Trigonal CsCdTlCl6 from first principles

The starting structure is a calculated one from the Alexandria database (agm005072942).

HSE06: hybrid DFT (our DFT code), gave the structure
r2SCAN: meta-GGA DFT (our DFT code), relaxed for itself
MACE-MPA-0: machine-learned potential, relaxed for itself

Computing times, on virtual CPUs of a shared AMD EPYC server
Method | k-points | One run
HSE06 (our DFT code) | 4×4×3 | 86 s on 2 CPUs
HSE06 (VASP) | 3×3×2 | not given
r2SCAN (our DFT code) | 4×4×3 | 42 s on 1 CPU
SCAN+rVV10 (VASP) | 4×4×3 | not given
r2SCAN+D3(BJ)-ATM (our DFT code) | 4×4×3 | 25 s on 1 CPU
HISS (our DFT code) | 3×3×2 | 1.7 min on 1 CPU
MACE-MPA-0 | n/a | under 1 s on 1 CPU
One run is the wall time to compute the 9-atom cell from scratch, at fixed geometry with those k-points, plus any analysis of its bands, orbitals and charges, which differs between methods. Semilocal runs correct the energies, forces and stresses of HSE06 (VASP) and HISS (our DFT code) for a coarse k-mesh, and a single run's time leaves them out.

Spin-orbit coupling is left out of the properties listed below, though the crystal holds Tl.

The crystal is trigonal (P312). Its primitive cell in JSON:
{"lattice_angstrom": [[6.8571, 0.0, 0.0], [-3.4285, 5.9384, 0.0], [0.0, 0.0, 7.7963]], "species": ["Cl", "Cl", "Cl", "Cl", "Cl", "Cl", "Cd", "Cs", "Tl"], "fractional": [[0.005, 0.3784, 0.3075], [0.6216, 0.6265, 0.3075], [0.3735, 0.995, 0.3075], [0.6216, 0.995, 0.6925], [0.3735, 0.3784, 0.6925], [0.005, 0.6265, 0.6925], [0.6667, 0.3333, 0.5], [0.0, 0.0, 0.0], [0.3333, 0.6667, 0.5]]}

Property | Method and value
Band gap (eV) | HSE06 gives 3.75, r2SCAN gives 2.89
Formation energy (eV/atom) | HSE06 gives −1.267, r2SCAN gives −1.396, MACE-MPA-0 gives −1.290
Volume per atom (Å³) | HSE06 gives 35.27, r2SCAN gives 34.95, MACE-MPA-0 gives 37.33
Bulk modulus (GPa) | MACE-MPA-0 gives 8
Harmonic-mean electron mass (m_e) | r2SCAN gives 1.223

In HSE06 the gap is nearly direct; the conduction edge is mainly Tl s and Cl p.

At 0 K, PBEsol in our DFT code finds no imaginary vibration at the zone centre.